Crystal record: Rb2VBr5 (I4mm)

This crystal was built from Rb2NiBr5 (I4mm) by replacing Ni by V.

VASP relaxed the cell in r2SCAN, with PBE PAW potentials (V_sv, Br, Rb_sv), a 500 eV cutoff, Gaussian smearing of 0.1 eV. A copy was also relaxed with PBEsol (VASP).

Computing times, on virtual CPUs of a shared Intel Xeon server
Method | k-points | One run
r2SCAN (VASP) | 7×7×7 | 6.1 min on 16 CPUs
PBEsol (VASP) | 7×7×7 | 3 min on 6 CPUs
One run is the wall time to compute the 8-atom cell from scratch, at fixed geometry with those k-points, plus any analysis of its bands, orbitals and charges, which differs between methods.

A machine-learned potential finds that this structure, once disturbed, distorts and gains at least 8 meV per atom. r2SCAN often misses the gap of magnetic compounds like this one. The formation energy's elemental references include the Br2 molecule. The density of states is a broadened average over interpolated bands, and can be 20% or more from the value at the Fermi level itself. Bulk Rb2VBr5 was computed with parallel spins. At its relaxed geometry under PBEsol, one antiparallel start ends within 15 meV per magnetic atom, so the true order is left open.

The crystal is tetragonal (I4mm). Its primitive cell in JSON:
{"lattice_angstrom": [[-3.9298, 3.9298, 4.7371], [3.9298, -3.9298, 4.7371], [3.9298, 3.9298, -4.7371]], "species": ["V", "Br", "Br", "Br", "Br", "Br", "Rb", "Rb"], "fractional": [[0.7918, 0.7918, 0.0], [0.0394, 0.0394, 0.0], [0.9659, 0.5204, 0.0], [0.9659, 0.9659, 0.4455], [0.5204, 0.9659, 0.0], [0.5204, 0.5204, 0.5545], [0.4971, 0.9971, 0.5], [0.9971, 0.4971, 0.5]]}

Method | Formation energy (eV/atom) | Spin moment per atom (μB) | Volume per atom (Å³) | Density of states at E_F (states/eV per atom)
r2SCAN | −1.668 | 0.25 | 36.58 | 0.70
PBEsol | −1.419 | 0.25 | 34.93 | 0.83

It has no band gap in r2SCAN, and the states at the Fermi level are mainly V d. The hybrid HSE06 in the program VASP has no result, as it failed a test of convergence. PBEsol+DMFT in the program w2dynamics has no result, as its self-consistent loop didn't settle.

At 0 K, the machine-learned potential PET-OMat-S finds it unstable, with imaginary vibration at the zone centre (down to 41i cm⁻¹).